Relaxed structures: GeSb2Te4

The crystal structure of GeSb2Te4 was changed from I-4m2 to R-3m or R3m. The composition was held, and the atoms and the lattice relaxed within each structure's symmetry.

GeSb2Te4 (I-4m2), unstable to distortion according to a learned potential, relaxed in r2SCAN+rVV10 (our DFT code):
{"group": "I-4m2", "cell": {"a": 6.046, "c": 11.955}, "sites": [["Ge", "2a", 0, 0, 0], ["Sb", "2b", 0, 0, 0.5], ["Sb", "2d", 0, 0.5, 0.75], ["Te", "4e", 0, 0, 0.2459], ["Te", "4f", 0, 0.5, 0.0049]]}

GeSb2Te4 (I-4m2), unstable to distortion according to a learned potential, relaxed in rVV10 (our DFT code):
{"group": "I-4m2", "cell": {"a": 6.18, "c": 12.215}, "sites": [["Ge", "2a", 0, 0, 0], ["Sb", "2b", 0, 0, 0.5], ["Sb", "2d", 0, 0.5, 0.75], ["Te", "4e", 0, 0, 0.2464], ["Te", "4f", 0, 0.5, 0.0052]]}

GeSb2Te4 (I-4m2), unstable to distortion according to a learned potential, relaxed in rev-vdW-DF2 (CP2K):
{"group": "I-4m2", "cell": {"a": 6.17, "c": 12.136}, "sites": [["Ge", "2a", 0, 0, 0], ["Sb", "2b", 0, 0, 0.5], ["Sb", "2d", 0, 0.5, 0.75], ["Te", "4e", 0, 0, 0.2457], ["Te", "4f", 0, 0.5, 0.0076]]}

GeSb2Te4 (R-3m), relaxed in r2SCAN+rVV10 (our DFT code):
{"group": "R-3m", "cell": {"a": 4.269, "c": 39.033}, "sites": [["Ge", "3a", 0, 0, 0], ["Sb", "6c", 0, 0, 0.142], ["Te", "6c", 0, 0, 0.292], ["Te", "6c", 0, 0, 0.4304]]}

GeSb2Te4 (R-3m), relaxed in rev-vdW-DF2 (CP2K):
{"group": "R-3m", "cell": {"a": 4.36, "c": 39.746}, "sites": [["Ge", "3a", 0, 0, 0], ["Sb", "6c", 0, 0, 0.1407], ["Te", "6c", 0, 0, 0.2916], ["Te", "6c", 0, 0, 0.4298]]}

GeSb2Te4 (R3m), relaxed in r2SCAN+rVV10 (our DFT code):
{"group": "R3m", "cell": {"a": 4.244, "c": 41.884}, "sites": [["Ge", "3a", 0, 0, 0.5713], ["Sb", "3a", 0, 0, 0.4262], ["Sb", "3a", 0, 0, 0.9974], ["Te", "3a", 0, 0, 0.1336], ["Te", "3a", 0, 0, 0.2892], ["Te", "3a", 0, 0, 0.7111], ["Te", "3a", 0, 0, 0.8713]]}
